Relaxed structures: LaAlO3

In LaAlO3, every La atom was replaced by Y or In. Each began in the structure of LaAlO3, and the atoms and the lattice relaxed within its symmetry.

YAlO3 (R-3c), relaxed in revPBE (GPAW):
{"group": "R-3c", "cell": {"a": 5.341, "c": 12.86}, "sites": [["Al", "6b", 0, 0, 0], ["O", "18e", 0, 0.4199, 0.25], ["Y", "6a", 0, 0, 0.25]]}

InAlO3 (R-3c), unstable to distortion according to a learned potential, relaxed in revPBE (GPAW):
{"group": "R-3c", "cell": {"a": 5.262, "c": 13.157}, "sites": [["Al", "6b", 0, 0, 0], ["In", "6a", 0, 0, 0.25], ["O", "18e", 0, 0.3972, 0.25]]}

YAlO3 (R-3c), held on the lattice of LaAlO3, relaxed in PBEsol (VASP):
{"group": "R-3c", "cell": {"a": 5.353, "c": 13.045}, "sites": [["Al", "6b", 0, 0, 0], ["O", "18e", 0, 0.4204, 0.25], ["Y", "6a", 0, 0, 0.25]]}

YAlO3 (R-3c), held on the lattice of LaAlO3, relaxed in revPBE (GPAW):
{"group": "R-3c", "cell": {"a": 5.459, "c": 13.296}, "sites": [["Al", "6b", 0, 0, 0], ["O", "18e", 0, 0.4153, 0.25], ["Y", "6a", 0, 0, 0.25]]}
